CaCoCrO4 (Pnma)

The starting structure is that of CaCr2O4 (Pnma), with the Cr on one of its sites replaced by Co.

VASP relaxed the atoms and the lattice in PBE+U, with PBE PAW potentials (O, Ca_pv, Cr_pv, Co), a 520 eV cutoff, Gaussian smearing of 0.05 eV, U = 3.7 eV on Cr d, U = 3.32 eV on Co d and 3×8×2 k-points along the computed cell's own vectors. r2SCAN was run once at that geometry, with no U, from the same starting spins. Its potential for Cr has the 3p shell in the core. The spins are collinear and spin–orbit coupling is left out, so no moment has an orbital part. An atom's moment is the part within a sphere round it, so the atoms' moments needn't add up to the cell's. In a test, such moments on V to Ni lay typically 0.2 to 0.4 μB from measured ordered moments. In a test, a search of spin orders like the one below ended with antiparallel spins for three in four known antiferromagnets, and with parallel ones for seven in eight ferromagnets.

Computing times, on virtual CPUs of a shared server
Method | k-points | Work | Runs | Total CPU time
PBE+U (VASP) | 3×8×2 | 1 cell of 28 atoms, relaxed | 16 | 22 h
r2SCAN (VASP) | 3×8×2 | 1 cell of 28 atoms, fixed geometry | 1 | 11 h
A total includes any relaxation, mostly from another method's geometry, and further runs for band edges, spin states, other properties or references, whose cells and meshes can differ.

The PBE+U formation energy is against the pure elements, each relaxed by the same method but with no U on Cr or Co. It includes the fitted corrections of Wang et al. (2021) that the Materials Project uses: −0.687 eV for each O, −1.999 eV for each Cr and −1.638 eV for each Co. In a test on known compounds, such values lay typically 0.05 eV per atom from measured enthalpies, and over 0.18 in one case of ten. It doesn't show whether the crystal is stable against other compounds.

Property | Method and value
Net spin moment of the 28-atom cell | PBE+U gives 0.00 μB, r2SCAN gives 0.00 μB
Formation energy | PBE+U gives −2.295 eV/atom
Volume | PBE+U gives 10.14 Å³ per atom

In PBE+U the state given has antiparallel spins that cancel, and a gap at the computed k-points. Its spins started with sizes of 4 μB on Cr. The crystal was first relaxed from a start with parallel spins, and two other patterns of signs were then tried at that geometry. The lower lay 2 meV per atom of Cr below the first state, so it was relaxed in its turn and is the one given. The first had parallel spins, with a net moment of 12.00 μB for this cell. So small a difference leaves the true order open. The same was done from high starting moments on Co, which ended 27 meV per atom higher, with up to 3.0 μB on Co. The relaxation kept the symmetry of the atoms and their starting spins. Any distortions of under 0.02 Å were then averaged out.

The crystal is orthorhombic (Pnma). Its 28-atom cell in JSON:
{"lattice_angstrom": [[9.0317, 0.0, 0.0], [0.0, 2.9785, 0.0], [0.0, 0.0, 10.5576]], "species": ["O", "O", "O", "O", "O", "O", "O", "O", "O", "O", "O", "O", "O", "O", "O", "O", "Ca", "Ca", "Ca", "Ca", "Cr", "Cr", "Cr", "Cr", "Co", "Co", "Co", "Co"], "fractional": [[0.2915, 0.25, 0.8387], [0.7085, 0.75, 0.1613], [0.7915, 0.25, 0.6613], [0.2085, 0.75, 0.3387], [0.3869, 0.25, 0.5212], [0.6131, 0.75, 0.4788], [0.8869, 0.25, 0.9788], [0.1131, 0.75, 0.0212], [0.9734, 0.25, 0.2082], [0.0266, 0.75, 0.7918], [0.4734, 0.25, 0.2918], [0.5266, 0.75, 0.7082], [0.0825, 0.25, 0.5752], [0.9175, 0.75, 0.4248], [0.5825, 0.25, 0.9248], [0.4175, 0.75, 0.0752], [0.7408, 0.25, 0.3423], [0.2592, 0.75, 0.6577], [0.2408, 0.25, 0.1577], [0.7592, 0.75, 0.8423], [0.5636, 0.25, 0.1144], [0.4364, 0.75, 0.8856], [0.0636, 0.25, 0.3856], [0.9364, 0.75, 0.6144], [0.0794, 0.25, 0.9023], [0.9206, 0.75, 0.0977], [0.5794, 0.25, 0.5977], [0.4206, 0.75, 0.4023]]}

Spin moments in μB, in the same order of atoms:
PBE+U: −0.03 −0.03 0.03 0.03 0.00 0.00 0.00 0.00 0.01 0.01 −0.01 −0.01 0.04 0.04 −0.04 −0.04 0.00 0.00 0.00 0.00 2.94 2.94 −2.94 −2.94 0.00 0.00 0.00 0.00
r2SCAN: −0.01 −0.01 0.01 0.01 −0.01 −0.01 0.01 0.01 0.01 0.01 −0.01 −0.01 0.01 0.01 −0.01 −0.01 0.00 0.00 0.00 0.00 2.87 2.87 −2.87 −2.87 −0.01 −0.01 0.01 0.01